Relaxed structures: Ge3Si3N8

Biaxial strain was applied to Ge3Si3N8 in the (001) plane. Positive strain is tensile. Indices refer to the conventional cell of the ordered crystal (Pm). On the hexagonal axes of the simpler crystal in which Si and Ge aren't told apart, (001) is of the type {10-10}. The atoms and the rest of the lattice relaxed, so that the only stress is the imposed one.

Ge3Si3N8 (Pm), -1.5% biaxial strain in the (001) plane, relaxed in r2SCAN (VASP):
{"group": "Pm", "cell": {"a": 7.692, "b": 2.948, "c": 7.872, "beta": 119.16}, "sites": [["Ge", "1a", 0.2431, 0, 0.421], ["Ge", "1b", 0.4024, 0.5, 0.1688], ["Ge", "1b", 0.8252, 0.5, 0.2261], ["N", "1a", 0.3128, 0, 0.0165], ["N", "1a", 0.338, 0, 0.6821], ["N", "1a", 0.6986, 0, 0.668], ["N", "1a", 0.9748, 0, 0.2975], ["N", "1b", 0.0257, 0.5, 0.695], ["N", "1b", 0.3173, 0.5, 0.3457], ["N", "1b", 0.6656, 0.5, 0.9589], ["N", "1b", 0.6688, 0.5, 0.3401], ["Si", "1a", 0.168, 0, 0.7659], ["Si", "1a", 0.5948, 0, 0.8233], ["Si", "1b", 0.7649, 0.5, 0.5912]]}

Ge3Si3N8 (Pm), -1.5% biaxial strain in the (001) plane, relaxed in PBEsol (VASP):
{"group": "Pm", "cell": {"a": 7.702, "b": 2.952, "c": 7.881, "beta": 119.12}, "sites": [["Ge", "1a", 0.2455, 0, 0.4214], ["Ge", "1b", 0.403, 0.5, 0.1672], ["Ge", "1b", 0.8274, 0.5, 0.2276], ["N", "1a", 0.3115, 0, 0.0155], ["N", "1a", 0.3373, 0, 0.6817], ["N", "1a", 0.6973, 0, 0.6685], ["N", "1a", 0.9771, 0, 0.2978], ["N", "1b", 0.0235, 0.5, 0.6935], ["N", "1b", 0.3214, 0.5, 0.3474], ["N", "1b", 0.665, 0.5, 0.9609], ["N", "1b", 0.6689, 0.5, 0.3392], ["Si", "1a", 0.1659, 0, 0.7642], ["Si", "1a", 0.594, 0, 0.8248], ["Si", "1b", 0.7622, 0.5, 0.5903]]}

Ge3Si3N8 (Pm), -0.75% biaxial strain in the (001) plane, relaxed in r2SCAN (VASP):
{"group": "Pm", "cell": {"a": 7.751, "b": 2.971, "c": 7.854, "beta": 119.49}, "sites": [["Ge", "1a", 0.2405, 0, 0.4175], ["Ge", "1b", 0.4037, 0.5, 0.1693], ["Ge", "1b", 0.8245, 0.5, 0.2269], ["N", "1a", 0.3158, 0, 0.0173], ["N", "1a", 0.3373, 0, 0.6805], ["N", "1a", 0.7007, 0, 0.6701], ["N", "1a", 0.973, 0, 0.2976], ["N", "1b", 0.0274, 0.5, 0.6964], ["N", "1b", 0.3135, 0.5, 0.3423], ["N", "1b", 0.6636, 0.5, 0.9581], ["N", "1b", 0.6695, 0.5, 0.3416], ["Si", "1a", 0.1691, 0, 0.7654], ["Si", "1a", 0.5938, 0, 0.8228], ["Si", "1b", 0.7675, 0.5, 0.5943]]}

Ge3Si3N8 (Pm), -0.75% biaxial strain in the (001) plane, relaxed in PBEsol (VASP):
{"group": "Pm", "cell": {"a": 7.761, "b": 2.974, "c": 7.864, "beta": 119.49}, "sites": [["Ge", "1a", 0.2427, 0, 0.4176], ["Ge", "1b", 0.4039, 0.5, 0.1675], ["Ge", "1b", 0.8264, 0.5, 0.2288], ["N", "1a", 0.3148, 0, 0.016], ["N", "1a", 0.337, 0, 0.68], ["N", "1a", 0.6995, 0, 0.6706], ["N", "1a", 0.975, 0, 0.299], ["N", "1b", 0.0255, 0.5, 0.6948], ["N", "1b", 0.3164, 0.5, 0.343], ["N", "1b", 0.6637, 0.5, 0.9603], ["N", "1b", 0.6693, 0.5, 0.3409], ["Si", "1a", 0.1672, 0, 0.7634], ["Si", "1a", 0.5935, 0, 0.8244], ["Si", "1b", 0.7651, 0.5, 0.5936]]}

Ge3Si3N8 (Pm), +0.75% biaxial strain in the (001) plane, relaxed in r2SCAN (VASP):
{"group": "Pm", "cell": {"a": 7.82, "b": 3.016, "c": 7.822, "beta": 119.6}, "sites": [["Ge", "1a", 0.235, 0, 0.8247], ["Ge", "1b", 0.4055, 0.5, 0.2351], ["Ge", "1b", 0.8228, 0.5, 0.594], ["N", "1a", 0.3214, 0, 0.3025], ["N", "1a", 0.3364, 0, 0.659], ["N", "1a", 0.7054, 0, 0.0308], ["N", "1a", 0.9692, 0, 0.6709], ["N", "1b", 0.0309, 0.5, 0.3321], ["N", "1b", 0.3053, 0.5, 0.9705], ["N", "1b", 0.6607, 0.5, 0.7042], ["N", "1b", 0.6705, 0.5, 0.3259], ["Si", "1a", 0.1716, 0, 0.4072], ["Si", "1a", 0.5926, 0, 0.7708], ["Si", "1b", 0.7728, 0.5, 0.1723]]}

Ge3Si3N8 (Pm), +0.75% biaxial strain in the (001) plane, relaxed in PBEsol (VASP):
{"group": "Pm", "cell": {"a": 7.828, "b": 3.019, "c": 7.829, "beta": 119.58}, "sites": [["Ge", "1a", 0.237, 0, 0.8266], ["Ge", "1b", 0.4057, 0.5, 0.2372], ["Ge", "1b", 0.8247, 0.5, 0.5939], ["N", "1a", 0.3206, 0, 0.3031], ["N", "1a", 0.3361, 0, 0.6592], ["N", "1a", 0.7043, 0, 0.0292], ["N", "1a", 0.9711, 0, 0.671], ["N", "1b", 0.0291, 0.5, 0.3317], ["N", "1b", 0.3074, 0.5, 0.9724], ["N", "1b", 0.6609, 0.5, 0.7022], ["N", "1b", 0.6703, 0.5, 0.3263], ["Si", "1a", 0.1697, 0, 0.4075], ["Si", "1a", 0.5923, 0, 0.769], ["Si", "1b", 0.7708, 0.5, 0.1707]]}

Ge3Si3N8 (Pm), +1.5% biaxial strain in the (001) plane, relaxed in r2SCAN (VASP):
{"group": "Pm", "cell": {"a": 7.8, "b": 3.038, "c": 7.804, "beta": 118.94}, "sites": [["Ge", "1a", 0.2324, 0, 0.8255], ["Ge", "1b", 0.4064, 0.5, 0.2354], ["Ge", "1b", 0.8221, 0.5, 0.5925], ["N", "1a", 0.3238, 0, 0.304], ["N", "1a", 0.3358, 0, 0.6599], ["N", "1a", 0.7076, 0, 0.0308], ["N", "1a", 0.9676, 0, 0.6694], ["N", "1b", 0.0324, 0.5, 0.3326], ["N", "1b", 0.3017, 0.5, 0.9703], ["N", "1b", 0.6591, 0.5, 0.7035], ["N", "1b", 0.6711, 0.5, 0.3251], ["Si", "1a", 0.1726, 0, 0.4086], ["Si", "1a", 0.592, 0, 0.7707], ["Si", "1b", 0.7753, 0.5, 0.1718]]}

Ge3Si3N8 (Pm), +1.5% biaxial strain in the (001) plane, relaxed in PBEsol (VASP):
{"group": "Pm", "cell": {"a": 7.807, "b": 3.042, "c": 7.81, "beta": 118.91}, "sites": [["Ge", "1a", 0.2341, 0, 0.8273], ["Ge", "1b", 0.4066, 0.5, 0.2374], ["Ge", "1b", 0.8239, 0.5, 0.5923], ["N", "1a", 0.3232, 0, 0.3047], ["N", "1a", 0.3357, 0, 0.6602], ["N", "1a", 0.7067, 0, 0.0293], ["N", "1a", 0.9694, 0, 0.669], ["N", "1b", 0.0309, 0.5, 0.3322], ["N", "1b", 0.3034, 0.5, 0.972], ["N", "1b", 0.6594, 0.5, 0.7016], ["N", "1b", 0.6708, 0.5, 0.3254], ["Si", "1a", 0.1708, 0, 0.409], ["Si", "1a", 0.5917, 0, 0.769], ["Si", "1b", 0.7735, 0.5, 0.1704]]}

Ge3Si3N8 (Pm), +1.5% biaxial strain in the (001) plane, other dimensions held, relaxed in r2SCAN (VASP):
{"group": "Pm", "cell": {"a": 7.868, "b": 3.038, "c": 7.87, "beta": 119.52}, "sites": [["Ge", "1a", 0.8237, 0, 0.2334], ["Ge", "1b", 0.234, 0.5, 0.4057], ["Ge", "1b", 0.594, 0.5, 0.8218], ["N", "1a", 0.0317, 0, 0.7061], ["N", "1a", 0.3024, 0, 0.3226], ["N", "1a", 0.6591, 0, 0.3363], ["N", "1a", 0.6704, 0, 0.9679], ["N", "1b", 0.3259, 0.5, 0.6707], ["N", "1b", 0.3321, 0.5, 0.0321], ["N", "1b", 0.7051, 0.5, 0.6604], ["N", "1b", 0.9693, 0.5, 0.3035], ["Si", "1a", 0.4072, 0, 0.1729], ["Si", "1a", 0.7718, 0, 0.5925], ["Si", "1b", 0.1733, 0.5, 0.7741]]}

Ge3Si3N8 (Pm), +1.5% biaxial strain in the (001) plane, other dimensions held, relaxed in PBEsol (VASP):
{"group": "Pm", "cell": {"a": 7.873, "b": 3.042, "c": 7.879, "beta": 119.49}, "sites": [["Ge", "1a", 0.8253, 0, 0.235], ["Ge", "1b", 0.2358, 0.5, 0.4059], ["Ge", "1b", 0.5939, 0.5, 0.8234], ["N", "1a", 0.0304, 0, 0.7052], ["N", "1a", 0.303, 0, 0.3221], ["N", "1a", 0.6594, 0, 0.3361], ["N", "1a", 0.6703, 0, 0.9695], ["N", "1b", 0.3262, 0.5, 0.6705], ["N", "1b", 0.3317, 0.5, 0.0306], ["N", "1b", 0.7034, 0.5, 0.6606], ["N", "1b", 0.9709, 0.5, 0.3052], ["Si", "1a", 0.4075, 0, 0.1713], ["Si", "1a", 0.7702, 0, 0.5922], ["Si", "1b", 0.1719, 0.5, 0.7724]]}
